Relaxed structures: Rb2ThAu2Te4

In Rb2ThAu2Te4, every Te atom was replaced by S or Se. Each began in the structure of Rb2ThAu2Te4, and the atoms and the lattice relaxed within its symmetry.

Rb2ThAu2Te4 (C2/m), relaxed in r2SCAN:
{"group": "C2/m", "cell": {"a": 18.602, "b": 4.614, "c": 8.42, "beta": 114.14}, "sites": [["Au", "4i", 0.1315, 0.5, 0.2298], ["Rb", "4i", 0.142, 0, 0.6107], ["Te", "4i", 0.0113, 0.5, 0.7497], ["Te", "4i", 0.1906, 0, 0.1662], ["Th", "2a", 0, 0, 0]]}

Rb2ThAu2Te4 (C2/m), relaxed in r2SCAN+SOC:
{"group": "C2/m", "cell": {"a": 18.486, "b": 4.592, "c": 8.447, "beta": 113.56}, "sites": [["Au", "4i", 0.1303, 0.5, 0.2259], ["Rb", "4i", 0.142, 0, 0.6044], ["Te", "4i", 0.0123, 0.5, 0.7497], ["Te", "4i", 0.1912, 0, 0.1647], ["Th", "2a", 0, 0, 0]]}

Rb2ThAu2S4 (C2/m), relaxed in PBEsol:
{"group": "C2/m", "cell": {"a": 14.872, "b": 4.115, "c": 7.866, "beta": 109.22}, "sites": [["Au", "4i", 0.1734, 0.5, 0.9994], ["Rb", "4i", 0.1358, 0, 0.5735], ["S", "4i", 0.0143, 0.5, 0.7643], ["S", "4i", 0.1957, 0, 0.1927], ["Th", "2a", 0, 0, 0]]}

Rb2ThAu2S4 (C2/m), relaxed in r2SCAN+SOC:
{"group": "C2/m", "cell": {"a": 15.628, "b": 4.205, "c": 7.871, "beta": 110.27}, "sites": [["Au", "4i", 0.1643, 0.5, 0.0249], ["Rb", "4i", 0.1359, 0, 0.5806], ["S", "4i", 0.014, 0.5, 0.7653], ["S", "4i", 0.1926, 0, 0.1924], ["Th", "2a", 0, 0, 0]]}

Rb2ThAu2Se4 (C2/m), relaxed in PBEsol:
{"group": "C2/m", "cell": {"a": 15.249, "b": 4.247, "c": 8.138, "beta": 108.7}, "sites": [["Au", "4i", 0.1703, 0.5, 0.9926], ["Rb", "4i", 0.1363, 0, 0.5783], ["Se", "4i", 0.0108, 0.5, 0.7559], ["Se", "4i", 0.1974, 0, 0.1933], ["Th", "2a", 0, 0, 0]]}

Rb2ThAu2Se4 (C2/m), relaxed in r2SCAN+SOC:
{"group": "C2/m", "cell": {"a": 16.487, "b": 4.356, "c": 8.057, "beta": 110.82}, "sites": [["Au", "4i", 0.1521, 0.5, 0.0193], ["Rb", "4i", 0.1386, 0, 0.5965], ["Se", "4i", 0.0076, 0.5, 0.7518], ["Se", "4i", 0.1926, 0, 0.1944], ["Th", "2a", 0, 0, 0]]}

Rb2ThAu2Se4 (C2/m), held on the lattice of Rb2ThAu2Te4, relaxed in r2SCAN:
{"group": "C2/m", "cell": {"a": 18.589, "b": 4.614, "c": 8.422, "beta": 114.1}, "sites": [["Au", "4i", 0.1258, 0.5, 0.2484], ["Rb", "4i", 0.1534, 0, 0.6365], ["Se", "4i", 0.0229, 0.5, 0.7936], ["Se", "4i", 0.1769, 0, 0.2076], ["Th", "2a", 0, 0, 0]]}

Rb2ThAu2Se4 (C2/m), held on the lattice of Rb2ThAu2Te4, relaxed in PBEsol:
{"group": "C2/m", "cell": {"a": 17.897, "b": 4.57, "c": 8.181, "beta": 111.95}, "sites": [["Au", "4i", 0.1207, 0.5, 0.2454], ["Rb", "4i", 0.156, 0, 0.6426], ["Se", "4i", 0.031, 0.5, 0.7996], ["Se", "4i", 0.1776, 0, 0.2109], ["Th", "2a", 0, 0, 0]]}

Rb2ThAu2Se4 (C2/m), held on the lattice of Rb2ThAu2Te4, relaxed in r2SCAN+SOC:
{"group": "C2/m", "cell": {"a": 18.463, "b": 4.592, "c": 8.449, "beta": 113.45}, "sites": [["Au", "4i", 0.1231, 0.5, 0.2484], ["Rb", "4i", 0.1545, 0, 0.6366], ["Se", "4i", 0.0259, 0.5, 0.7965], ["Se", "4i", 0.1767, 0, 0.2115], ["Th", "2a", 0, 0, 0]]}
